ScFe3Co8Ga4 (R-3m)

The starting structure is Materials Project mp-1219338.

VASP relaxed the atoms and the lattice in PBE, with PBE PAW potentials (Sc_sv, Fe_pv, Co, Ga_d), a 520 eV cutoff, Gaussian smearing of 0.1 eV and 7×7×7 k-points along the computed cell's own vectors. The spins are collinear and spin–orbit coupling is left out, so no moment has an orbital part. An atom's moment is the part within a sphere round it, so the atoms' moments needn't add up to the cell's. In a test, such moments on V to Ni lay typically 0.2 to 0.4 μB from measured ordered moments.

Computing times, on virtual CPUs of a shared Intel Xeon server
Method | k-points | Work | Runs | Total CPU time
PBE (VASP) | 7×7×7 | 1 cell of 16 atoms, relaxed | 4 | 11 h
A total includes any relaxation, mostly from another method's geometry, and further runs for band edges, spin states, other properties or references, whose cells and meshes can differ.

The PBE formation energy is against the pure elements, each relaxed by the same method, and has no fitted corrections. In a test on known compounds, such values lay typically 0.05 eV per atom from measured enthalpies, and over 0.18 in one case of ten. It doesn't show whether the crystal is stable against other compounds.

The crystal is trigonal, R-3m (No. 166, hexagonal axes), with a = 4.081 Å, c = 40.203 Å. These and the sites are of the conventional cell, and the computed one has 16 atoms.

Element | Site | Position | Spin moment in PBE (μB)
Sc | 3a | 0, 0, 0 | −0.19
Fe | 6c | 0, 0, 0.2486 | 2.77
Fe | 3b | 0, 0, 1/2 | 2.78
Co | 6c | 0, 0, 0.1872 | 1.17
Co | 6c | 0, 0, 0.0654 | 0.96
Co | 6c | 0, 0, 0.3094 | 0.52
Co | 6c | 0, 0, 0.4387 | 1.13
Ga | 6c | 0, 0, 0.1261 | −0.07
Ga | 6c | 0, 0, 0.3768 | −0.05

Property | Method and value
Net spin moment of the 16-atom cell | PBE gives 15.13 μB
Formation energy | PBE gives −0.266 eV/atom
Volume | PBE gives 12.08 Å³ per atom

In PBE the state given has parallel spins, and no gap or one of under 0.1 eV. Its spins started with sizes of 3 μB on Fe and 2.5 μB on Co. The crystal was first relaxed from a start with parallel spins, and two other patterns of signs were then tried at that geometry. Both ended with much the same moments as the first. An order that wasn't tried may lie lower. The relaxation kept the symmetry of the atoms and their starting spins. Any distortions of under 0.02 Å were then averaged out.